Pt4Cd3Sn3 (P2/m)

The starting structure is that of Al3Ni2 (P-3m1), with Al replaced by equal parts of Cd and Sn and Ni replaced by Pt in one ordered arrangement.

Structure relaxed by PBEsol in a DFT program. Relaxed separately: the machine-learned potential SevenNet-l3i5.

Computing times, on virtual CPUs of a shared Intel Xeon (Granite Rapids) server
Method | k-points | One run
PBEsol | 6×8×4 | 3.2 min on 2 CPUs
r2SCAN | 6×8×4 | 2.1 min on 2 CPUs
SevenNet-l3i5 | n/a | under 1 s on 1 CPU
One run is the wall time to compute the 10-atom cell from scratch, at fixed geometry with those k-points, plus any analysis of its bands, orbitals and charges, which differs between methods.

The density of states is a broadened average over interpolated bands, and can be 20% or more from the value at the Fermi level itself.

Formation energy (eV/atom): PBEsol gives −0.404, SevenNet-l3i5 gives −0.413
Volume per atom (Å³): PBEsol gives 19.82, SevenNet-l3i5 gives 20.95
Bulk modulus (GPa): SevenNet-l3i5 gives 104
Density of states at E_F (states/eV per atom): PBEsol gives 0.28

It has no band gap in PBEsol.

At 0 K, SevenNet-l3i5 finds no imaginary vibration in a supercell of 80 atoms.

The crystal is monoclinic (P2/m). Its primitive cell in extended XYZ format, in Å:
10
Lattice="5.5723 0 -0.0039 0 4.5244 0 -0.0056 0 7.8601" pbc="T T T"
Cd 0 0 0
Cd 3.667 2.262 6.665
Cd 1.899 2.262 1.191
Sn 1.987 0 5.386
Sn -0.003 2.262 3.93
Sn 3.58 0 2.471
Pt 4.614 0 5.052
Pt 0.882 2.262 6.431
Pt 4.684 2.262 1.425
Pt 0.953 0 2.805